Relaxed structures: W2MoO9

In W2MoO9, every Mo atom was replaced by Cr, Te or Re. Each began in the structure of W2MoO9, and the atoms and the lattice relaxed within its symmetry.

W2CrO9 (P-3m1), held on the lattice of W2MoO9, relaxed in PBEsol (VASP):
{"group": "P-3m1", "cell": {"a": 5.378, "c": 6.584}, "sites": [["Cr", "1a", 0, 0, 0], ["O", "3f", 0, 0.5, 0.5], ["O", "6i", 0.1625, 0.325, 0.8398], ["W", "2d", "1/3", "2/3", 0.6747]]}
